Relaxed structures: InAl5Sb6

One point defect at a time was put into InAl5Sb6: Sb-on-Al antisite (site 5 of 5); Sb vacancy (site 2 of 6); Sb vacancy (site 5 of 6). The perfect cell has 24 atoms. Its lattice was held, and the atoms relaxed.

A neutral Sb-on-Al antisite (site 5 of 5) in InAl5Sb6 (Pm), 24-atom cell, relaxed in r2SCAN:
24
Lattice="7.6332 -4.4187 0.0001 -7.6332 -4.4187 -0.0001 -0.0001 -4.4187 -10.7913" pbc="T T T"
In -0.027 -8.837 -10.757
In 7.628 -8.837 -10.788
Sb -3.674 -6.874 -8.202
Sb 3.959 -6.382 -8.202
Sb -0.159 -8.837 -7.969
Sb -0.017 -4.419 -7.971
Sb 2.647 -8.837 -7.283
Al 2.527 -4.419 -7.168
Al -1.278 -6.612 -7.104
Al 6.355 -6.644 -7.104
Sb 2.541 -4.419 -4.507
Sb 2.503 -8.837 -4.351
Sb -1.302 -6.63 -4.448
Sb 6.331 -6.626 -4.448
Al 1.251 -6.6 -3.61
Al -2.564 -4.419 -3.631
Al 5.062 -4.419 -3.59
Al 1.251 -2.237 -3.61
Sb 1.357 -6.614 -0.958
Sb -2.616 -4.419 -1.005
Sb 1.357 -2.224 -0.958
Sb 4.991 -4.419 -0.922
Al -3.796 -6.596 -0.06
Al -3.796 -2.242 -0.06

A neutral Sb-on-Al antisite (site 5 of 5) in InAl5Sb6 (Pm), 24-atom cell, relaxed in PBEsol:
24
Lattice="7.6002 -4.4055 0.0068 -7.6002 -4.4055 -0.0068 -0.0096 -4.4055 -10.7513" pbc="T T T"
In -0.041 -8.811 -10.746
In 7.583 -8.811 -10.74
Sb -3.664 -6.86 -8.153
Sb 3.937 -6.357 -8.146
Sb -0.212 -8.811 -7.967
Sb -0.026 -4.405 -7.943
Sb 2.596 -8.811 -7.306
Al -1.274 -6.583 -7.061
Al 6.326 -6.634 -7.054
Al 2.495 -4.405 -7.116
Sb 2.53 -4.405 -4.471
Sb 2.505 -8.811 -4.399
Sb -1.288 -6.617 -4.416
Sb 6.313 -6.6 -4.409
Al 1.259 -6.59 -3.6
Al -2.548 -4.405 -3.634
Al 5.04 -4.405 -3.559
Al 1.259 -2.221 -3.6
Sb 1.356 -6.602 -0.954
Sb -2.618 -4.405 -1.012
Sb 1.356 -2.209 -0.954
Sb 4.967 -4.405 -0.9
Al -3.777 -6.576 -0.047
Al -3.777 -2.235 -0.047

A neutral Sb vacancy (site 2 of 6) in InAl5Sb6 (Pm), 24-atom cell, relaxed in r2SCAN:
23
Lattice="7.6332 -4.4187 0.0001 -7.6332 -4.4187 -0.0001 -0.0001 -4.4187 -10.7913" pbc="T T T"
Al 3.627 -10.717 -10.681
In -7.484 -8.837 -10.747
Al 3.627 -6.958 -10.681
Sb -0.053 -8.837 -8.224
Sb -3.804 -6.617 -8.052
Sb 3.829 -6.64 -8.052
Sb -0.006 -4.419 -7.945
Al -5.078 -8.837 -7.192
Al 2.487 -8.837 -7.178
Al -1.239 -11.001 -7.148
Al -1.239 -6.674 -7.148
Sb 2.62 -4.419 -4.519
Sb 2.796 -8.837 -4.43
Sb -1.17 -6.628 -4.444
Sb 6.463 -6.628 -4.444
Al -2.475 -8.837 -3.657
Al 1.41 -6.677 -3.644
Al -6.223 -6.579 -3.644
Al -2.316 -4.419 -3.312
Sb 1.261 -6.495 -0.984
Sb 5.134 -4.419 -0.967
Sb 1.261 -2.343 -0.984
In -0.795 -4.419 -0.494

A neutral Sb vacancy (site 2 of 6) in InAl5Sb6 (Pm), 24-atom cell, relaxed in PBEsol:
23
Lattice="7.6002 -4.4055 0.0068 -7.6002 -4.4055 -0.0068 -0.0096 -4.4055 -10.7513" pbc="T T T"
In -7.43 -8.811 -10.721
Al 3.614 -10.689 -10.649
Al 3.614 -6.933 -10.649
Sb -0.061 -8.811 -8.218
Sb -3.791 -6.598 -8.026
Sb 3.809 -6.618 -8.019
Sb -0.017 -4.406 -7.922
Al -5.065 -8.811 -7.171
Al 2.465 -8.811 -7.16
Al -1.237 -10.966 -7.121
Al -1.237 -6.656 -7.121
Sb 2.602 -4.405 -4.498
Sb 2.794 -8.811 -4.413
Sb -1.169 -6.598 -4.422
Sb 6.431 -6.619 -4.415
Al -2.465 -8.811 -3.655
Al 1.403 -6.66 -3.625
Al -6.197 -6.556 -3.632
Al -2.314 -4.405 -3.266
Sb 1.236 -6.441 -0.97
Sb 5.14 -4.405 -0.967
Sb 1.236 -2.37 -0.97
In -0.85 -4.405 -0.478

A neutral Sb vacancy (site 5 of 6) in InAl5Sb6 (Pm), 24-atom cell, spin-polarized, relaxed in r2SCAN:
23
Lattice="7.6332 -4.4187 0.0001 -7.6332 -4.4187 -0.0001 -0.0001 -4.4187 -10.7913" pbc="T T T"
Al 3.764 -10.986 -10.728
Al 3.764 -6.689 -10.728
Sb 3.64 -6.768 -7.987
Sb -3.993 -6.488 -7.987
Sb -0.032 -4.419 -7.991
Sb -0.073 -8.837 -7.941
Al -5.07 -8.837 -7.236
Al 6.22 -6.652 -7.214
Al -1.413 -6.604 -7.214
Al 2.27 -8.837 -6.54
Sb 2.537 -4.419 -4.578
Sb -1.264 -6.675 -4.507
Sb 6.37 -6.581 -4.506
Al 1.424 -6.824 -3.967
Al -6.209 -6.432 -3.967
Al 5.025 -4.419 -3.586
Al -2.064 -4.419 -3.352
Sb 1.42 -6.691 -1.2
Sb 1.42 -2.147 -1.2
Sb 5.011 -4.419 -0.913
Sb -2.611 -4.419 -0.753
In 0.159 -4.419 -0.056
In -7.59 -4.419 -0.024

A neutral Sb vacancy (site 5 of 6) in InAl5Sb6 (Pm), 24-atom cell, spin-polarized, relaxed in PBEsol:
23
Lattice="7.6002 -4.4055 0.0068 -7.6002 -4.4055 -0.0068 -0.0096 -4.4055 -10.7513" pbc="T T T"
Al 3.73 -10.942 -10.67
Al 3.73 -6.68 -10.67
Sb -0.032 -4.405 -7.958
Sb -0.083 -8.811 -7.919
Sb 3.584 -6.781 -7.933
Sb -4.016 -6.436 -7.94
Al -5.041 -8.811 -7.211
Al -1.431 -6.58 -7.204
Al 6.169 -6.637 -7.197
Al 2.204 -8.811 -6.414
Sb -1.253 -6.664 -4.497
Sb 6.347 -6.552 -4.49
Sb 2.502 -4.405 -4.549
Al 1.439 -6.857 -4.007
Al -6.161 -6.36 -4.013
Al 4.989 -4.405 -3.569
Al -2.019 -4.405 -3.312
Sb 1.424 -6.684 -1.233
Sb 1.424 -2.127 -1.233
Sb 5 -4.405 -0.899
Sb -2.596 -4.406 -0.71
In 0.184 -4.406 -0.083
In -7.542 -4.405 -0.029
